Relaxed structures: B13C2

In B13C2, every B atom was replaced by Al or P. Each began in the structure of B13C2, and the atoms and the lattice relaxed within its symmetry.

B13C2 (R-3m), relaxed in r2SCAN (our DFT code):
{"group": "R-3m", "cell": {"a": 5.647, "c": 12.089}, "sites": [["B", "3a", 0, 0, 0], ["B", "18h", 0.0101, 0.505, 0.8085], ["B", "18h", 0.1054, 0.2107, 0.3868], ["C", "6c", 0, 0, 0.1189]]}

B13C2 (R-3m), relaxed in PBEsol (our DFT code):
{"group": "R-3m", "cell": {"a": 5.635, "c": 12.056}, "sites": [["B", "3a", 0, 0, 0], ["B", "18h", 0.01, 0.505, 0.8084], ["B", "18h", 0.1053, 0.2106, 0.3867], ["C", "6c", 0, 0, 0.1197]]}

B13C2 (R-3m), relaxed in BLYP (VASP):
{"group": "R-3m", "cell": {"a": 5.684, "c": 12.202}, "sites": [["B", "3a", 0, 0, 0], ["B", "18h", 0.0095, 0.5047, 0.8087], ["B", "18h", 0.1055, 0.2109, 0.3871], ["C", "6c", 0, 0, 0.1178]]}

B13C2 (R-3m), relaxed in SCAN+rVV10 (VASP):
{"group": "R-3m", "cell": {"a": 5.632, "c": 12.062}, "sites": [["B", "3a", 0, 0, 0], ["B", "18h", 0.0099, 0.5049, 0.8085], ["B", "18h", 0.1058, 0.2115, 0.3865], ["C", "6c", 0, 0, 0.119]]}

B13C2 (R-3m), relaxed in LAK (VASP):
{"group": "R-3m", "cell": {"a": 5.666, "c": 12.143}, "sites": [["B", "3a", 0, 0, 0], ["B", "18h", 0.0096, 0.5048, 0.8085], ["B", "18h", 0.1055, 0.2109, 0.3871], ["C", "6c", 0, 0, 0.1185]]}

B13C2 (R-3m), relaxed in HSE06 (our DFT code):
{"group": "R-3m", "cell": {"a": 5.635, "c": 12.06}, "sites": [["B", "3a", 0, 0, 0], ["B", "18h", 0.0103, 0.5052, 0.8085], ["B", "18h", 0.1049, 0.2099, 0.387], ["C", "6c", 0, 0, 0.1191]]}

B13C2 (R-3m), relaxed in HISS (our DFT code):
{"group": "R-3m", "cell": {"a": 5.614, "c": 12.021}, "sites": [["B", "3a", 0, 0, 0], ["B", "18h", 0.0104, 0.5052, 0.8085], ["B", "18h", 0.105, 0.21, 0.3871], ["C", "6c", 0, 0, 0.1189]]}

Al13C2 (R-3m), relaxed in PBEsol (our DFT code):
{"group": "R-3m", "cell": {"a": 7.613, "c": 18.402}, "sites": [["Al", "3a", 0, 0, 0], ["Al", "18h", 0.0556, 0.5278, 0.8065], ["Al", "18h", 0.099, 0.5495, 0.0588], ["C", "6c", 0, 0, 0.1026]]}

Al13C2 (R-3m), relaxed in BLYP (VASP):
{"group": "R-3m", "cell": {"a": 7.781, "c": 18.483}, "sites": [["Al", "3a", 0, 0, 0], ["Al", "18h", 0.0537, 0.5268, 0.8058], ["Al", "18h", 0.1011, 0.5506, 0.0583], ["C", "6c", 0, 0, 0.1035]]}

Al13C2 (R-3m), relaxed in SCAN+rVV10 (VASP):
{"group": "R-3m", "cell": {"a": 7.618, "c": 18.286}, "sites": [["Al", "3a", 0, 0, 0], ["Al", "18h", 0.055, 0.5275, 0.8062], ["Al", "18h", 0.1, 0.55, 0.0587], ["C", "6c", 0, 0, 0.1029]]}

Al13C2 (R-3m), relaxed in HSE06 (our DFT code):
{"group": "R-3m", "cell": {"a": 7.628, "c": 18.418}, "sites": [["Al", "3a", 0, 0, 0], ["Al", "18h", 0.0561, 0.528, 0.8061], ["Al", "18h", 0.0995, 0.5497, 0.0587], ["C", "6c", 0, 0, 0.1022]]}

Al13C2 (R-3m), relaxed in HISS (our DFT code):
{"group": "R-3m", "cell": {"a": 7.613, "c": 18.374}, "sites": [["Al", "3a", 0, 0, 0], ["Al", "18h", 0.0567, 0.5284, 0.8059], ["Al", "18h", 0.0996, 0.5498, 0.0587], ["C", "6c", 0, 0, 0.1018]]}

P13C2 (R-3m), unstable to distortion according to a learned potential, relaxed in PBEsol (our DFT code):
{"group": "R-3m", "cell": {"a": 7.985, "c": 13.295}, "sites": [["C", "6c", 0, 0, 0.172], ["P", "3a", 0, 0, 0], ["P", "18h", 0.0839, 0.542, 0.7934], ["P", "18h", 0.0975, 0.5488, 0.064]]}

P13C2 (R-3m), unstable to distortion according to a learned potential, relaxed in SCAN+rVV10 (VASP):
{"group": "R-3m", "cell": {"a": 8.212, "c": 13.39}, "sites": [["C", "6c", 0, 0, 0.1735], ["P", "3a", 0, 0, 0], ["P", "18h", 0.0895, 0.5448, 0.0621], ["P", "18h", 0.0917, 0.5459, 0.8008]]}

P13C2 (R-3m), unstable to distortion according to a learned potential, relaxed in LAK (VASP):
{"group": "R-3m", "cell": {"a": 8.708, "c": 13.626}, "sites": [["C", "6c", 0, 0, 0.1731], ["P", "3a", 0, 0, 0], ["P", "18h", 0.0766, 0.5383, 0.0624], ["P", "18h", 0.1033, 0.5516, 0.808]]}

P13C2 (R-3m), unstable to distortion according to a learned potential, relaxed in HSE06 (our DFT code):
{"group": "R-3m", "cell": {"a": 8.112, "c": 13.397}, "sites": [["C", "6c", 0, 0, 0.1697], ["P", "3a", 0, 0, 0], ["P", "18h", 0.088, 0.544, 0.7958], ["P", "18h", 0.0898, 0.5449, 0.064]]}

P13C2 (R-3m), unstable to distortion according to a learned potential, relaxed in HISS (our DFT code):
{"group": "R-3m", "cell": {"a": 7.934, "c": 13.4}, "sites": [["C", "6c", 0, 0, 0.1615], ["P", "3a", 0, 0, 0], ["P", "18h", 0.0817, 0.5408, 0.7879], ["P", "18h", 0.0856, 0.5428, 0.0682]]}
